Relaxed structures: NaNiO2

One point defect at a time was put into NaNiO2: Na vacancy; O interstitial. The perfect cell has 36 atoms. Its lattice was held, and the atoms relaxed.

A neutral Na vacancy in NaNiO2 (C2/m), 36-atom cell, spin-polarized, relaxed in PBE (VASP):
{"group": "C2/m", "cell": {"a": 10.562, "b": 8.59, "c": 9.149, "beta": 117.3}, "sites": [["Na", "4g", 0, 0.3187, 0], ["Na", "4i", 0.166, 0.5, 0.3346], ["Na", "8j", 0.1633, 0.1627, 0.3221], ["Ni", "2c", 0, 0, 0.5], ["Ni", "4h", 0, 0.3334, 0.5], ["Ni", "4i", 0.1662, 0.5, 0.8367], ["Ni", "8j", 0.1665, 0.1663, 0.8334], ["O", "4i", 0.0319, 0, 0.7326], ["O", "4i", 0.1351, 0.5, 0.576], ["O", "4i", 0.1973, 0.5, 0.0926], ["O", "8j", 0.0317, 0.3323, 0.7569], ["O", "8j", 0.135, 0.1676, 0.57], ["O", "8j", 0.2011, 0.1664, 0.0854]]}

A neutral O interstitial in NaNiO2 (C2/m), 36-atom cell, spin-polarized, relaxed in PBE (VASP):
37
Lattice="-0.7101 4.2951 -5.2329 -0.7101 -4.2951 -5.2329 -7.492 0 5.2508" pbc="T T T"
Na -5.187 -0.005 -7.803
O -6.972 -0.016 -6.265
O -1.517 2.863 -6.285
O -1.679 -2.906 -6.228
O -4.222 -1.432 -6.215
O -1.679 0.042 -6.228
O -4.263 1.44 -6.215
Ni -0.925 -1.432 -5.25
Ni -0.757 1.432 -5.284
Ni -3.481 0.008 -5.204
Ni -6.118 1.387 -5.192
O -2.616 -1.432 -4.199
O -5.415 -0.053 -4.169
O -2.728 1.435 -4.183
Na -7.244 0.169 -2.796
Na -4.36 -1.432 -2.695
Na -1.766 -2.869 -2.615
Na -1.766 0.005 -2.615
Na -4.476 1.436 -2.571
Na -1.726 2.863 -2.646
O -7.202 -1.432 -1.402
O -5.864 -1.432 -1.037
O -3.553 -0.008 -0.982
O -6.262 1.447 -1.032
Ni -0.047 0 -0.051
Ni -2.782 -1.432 0.039
Ni -5.408 0.045 0.041
Ni -2.771 1.423 0.029
Ni -5.508 2.863 0.009
O -7.506 -2.821 0.946
O -7.506 -0.042 0.946
O -2.017 -0.003 1.05
O -7.457 2.863 0.971
O -4.676 -1.432 1.102
O -4.704 1.485 1.063
Na -6.534 1.263 2.437
Na -6.503 -1.432 2.603
